Relaxed structures: InBSb2

In InBSb2, every In atom was replaced by Al or Ga. Each began in the structure of InBSb2, and the atoms and the lattice relaxed within its symmetry.

GaBSb2 (P3m1), held on the lattice of InBSb2, relaxed in PBEsol (VASP):
{"group": "P3m1", "cell": {"a": 4.043, "c": 7.15}, "sites": [["B", "1a", 0, 0, 0.0085], ["Ga", "1b", "1/3", "2/3", 0.508], ["Sb", "1a", 0, 0, 0.3421], ["Sb", "1b", "1/3", "2/3", 0.9014]]}
